Computed properties of Zr4GeC2As (P-6m2)

Zr4GeC2As was modelled from Zr4SnC2As (P-6m2) by replacing Sn by Ge.

Structure relaxed by r2SCAN in a DFT program. Relaxed separately: the hybrid HSE06 and PBEsol.

Computing times, on virtual CPUs of a shared AMD EPYC server
Method | k-points | One run
r2SCAN | 12×12×3 | 48 s on 1 CPU
PBEsol | 12×12×3 | 32 s on 1 CPU
r2SCAN+SOC | 12×12×3 | 2.5 min on 1 CPU
HSE03 | 10×10×3 | 51 s on 6 CPUs
HSE06 | 10×10×3 | 49 s on 6 CPUs
One run is the wall time to compute the 8-atom cell from scratch, at fixed geometry with those k-points, plus any analysis of its bands, orbitals and charges, which differs between methods.

The formation energy's elemental references include diamond-cubic C. The resistivity is only the part that phonons cause in a perfect, ordered crystal, by the Boltzmann equation with harmonic phonons and no thermal expansion. In tests, half of 74 compounds measured 1.1 to 2 times r2SCAN's value, or 1.2 to 2.1 times PBEsol's, in part from their defects. A quarter measured more, carbides often several times as much, and a few about a third less than was computed. The mean over directions is the inverse of the mean conductivity, and is near a polycrystal's value. HSE06 tends to make a metal's bands too wide and its moments too large, so a GGA is often nearer to measurement.

Property | Method and value
Formation energy (eV/atom) | r2SCAN gives −1.052, HSE06 gives −1.052, PBEsol gives −0.988
Volume per atom (Å³) | r2SCAN gives 16.54, HSE06 gives 16.32, PBEsol gives 16.08
Resistivity from phonons at 300 K (mean over directions), in μΩ cm | r2SCAN gives 35.5, PBEsol gives 25.5
Bulk modulus (GPa) | PBEsol gives 162

It has no band gap in r2SCAN, and the states at the Fermi level are mainly Zr d. It has none in HSE03 or HSE06 either.

At 0 K, r2SCAN finds no imaginary vibration in a supercell of 256 atoms.

The crystal is hexagonal (P-6m2). Its primitive cell in extended XYZ format, in Å:
8
Lattice="3.4197 0 0 -1.7098 2.9615 0 0 0 13.0682" pbc="T T T"
C 1.71 0.987 3.36
C 1.71 0.987 9.709
As 0 1.974 6.534
Zr 0 0 4.634
Zr 0 0 8.434
Zr 0 1.974 2.111
Zr 0 1.974 10.957
Ge 0 0 0